Relaxed structures: GaAlP2

Biaxial strain was applied to GaAlP2 in the (001) plane. Positive strain is tensile. The atoms and the rest of the lattice relaxed, so that the only stress is the imposed one.

GaAlP2 (Pmn21), relaxed in PBEsol (VASP):
{"group": "Pmn2_1", "cell": {"a": 3.858, "b": 7.715, "c": 5.453}, "sites": [["Al", "2a", 0, 0.8747, 0.0003], ["Ga", "2a", 0, 0.3763, 0.9999], ["P", "2a", 0, 0.1259, 0.7509], ["P", "2a", 0, 0.6247, 0.7489]]}

GaAlP2 (Pmn21), relaxed in PBE (GPAW):
{"group": "Pmn2_1", "cell": {"a": 3.91, "b": 7.816, "c": 5.526}, "sites": [["Al", "2a", 0, 0.8758, 0.0004], ["Ga", "2a", 0, 0.3747, 0.9999], ["P", "2a", 0, 0.1235, 0.7479], ["P", "2a", 0, 0.6267, 0.7519]]}

GaAlP2 (Pmn21), -3% biaxial strain in the (001) plane, relaxed in PBEsol (VASP):
{"group": "Pmn2_1", "cell": {"a": 3.742, "b": 7.483, "c": 5.606}, "sites": [["Al", "2a", 0, 0.8747, 0.0004], ["Ga", "2a", 0, 0.3766, 0.9998], ["P", "2a", 0, 0.126, 0.7514], ["P", "2a", 0, 0.625, 0.7484]]}

GaAlP2 (Pmn21), -3% biaxial strain in the (001) plane, relaxed in PBE (GPAW):
{"group": "Pmn2_1", "cell": {"a": 3.793, "b": 7.582, "c": 5.678}, "sites": [["Al", "2a", 0, 0.876, 0.0005], ["Ga", "2a", 0, 0.375, 0.9997], ["P", "2a", 0, 0.1234, 0.7483], ["P", "2a", 0, 0.6271, 0.7515]]}

GaAlP2 (Pmn21), -1.5% biaxial strain in the (001) plane, relaxed in PBEsol (VASP):
{"group": "Pmn2_1", "cell": {"a": 3.8, "b": 7.599, "c": 5.53}, "sites": [["Al", "2a", 0, 0.8748, 0.0003], ["Ga", "2a", 0, 0.3765, 0.9998], ["P", "2a", 0, 0.126, 0.7512], ["P", "2a", 0, 0.6249, 0.7487]]}

GaAlP2 (Pmn21), -1.5% biaxial strain in the (001) plane, relaxed in PBE (GPAW):
{"group": "Pmn2_1", "cell": {"a": 3.852, "b": 7.699, "c": 5.603}, "sites": [["Al", "2a", 0, 0.8759, 0.0005], ["Ga", "2a", 0, 0.3748, 0.9998], ["P", "2a", 0, 0.1235, 0.7481], ["P", "2a", 0, 0.6269, 0.7517]]}

GaAlP2 (Pmn21), +1.5% biaxial strain in the (001) plane, relaxed in PBEsol (VASP):
{"group": "Pmn2_1", "cell": {"a": 3.916, "b": 7.831, "c": 5.372}, "sites": [["Al", "2a", 0, 0.8748, 0.0002], ["Ga", "2a", 0, 0.3761, 0.9999], ["P", "2a", 0, 0.1259, 0.7506], ["P", "2a", 0, 0.6246, 0.7492]]}

GaAlP2 (Pmn21), +1.5% biaxial strain in the (001) plane, relaxed in PBE (GPAW):
{"group": "Pmn2_1", "cell": {"a": 3.969, "b": 7.934, "c": 5.447}, "sites": [["Al", "2a", 0, 0.8758, 0.0003], ["Ga", "2a", 0, 0.3747, 0], ["P", "2a", 0, 0.1235, 0.7477], ["P", "2a", 0, 0.6266, 0.7521]]}

GaAlP2 (Pmn21), +3% biaxial strain in the (001) plane, relaxed in PBEsol (VASP):
{"group": "Pmn2_1", "cell": {"a": 3.974, "b": 7.946, "c": 5.289}, "sites": [["Al", "2a", 0, 0.8748, 0.0002], ["Ga", "2a", 0, 0.3759, 0], ["P", "2a", 0, 0.1258, 0.7503], ["P", "2a", 0, 0.6245, 0.7495]]}

GaAlP2 (Pmn21), +3% biaxial strain in the (001) plane, relaxed in PBE (GPAW):
{"group": "Pmn2_1", "cell": {"a": 4.028, "b": 8.051, "c": 5.367}, "sites": [["Al", "2a", 0, 0.8758, 0.0002], ["Ga", "2a", 0, 0.3746, 0.0001], ["P", "2a", 0, 0.1236, 0.7474], ["P", "2a", 0, 0.6265, 0.7523]]}

GaAlP2 (Pmn21), +3% biaxial strain in the (001) plane, other dimensions held, relaxed in PBEsol (VASP):
{"group": "Pmn2_1", "cell": {"a": 3.974, "b": 7.946, "c": 5.453}, "sites": [["Al", "2a", 0, 0.8747, 0.0003], ["Ga", "2a", 0, 0.3759, 0.9998], ["P", "2a", 0, 0.1256, 0.7504], ["P", "2a", 0, 0.6247, 0.7494]]}

GaAlP2 (Pmn21), +3% biaxial strain in the (001) plane, other dimensions held, relaxed in PBE (GPAW):
{"group": "Pmn2_1", "cell": {"a": 4.028, "b": 8.051, "c": 5.526}, "sites": [["Al", "2a", 0, 0.8758, 0.0002], ["Ga", "2a", 0, 0.3746, 0], ["P", "2a", 0, 0.1234, 0.7476], ["P", "2a", 0, 0.6266, 0.7522]]}
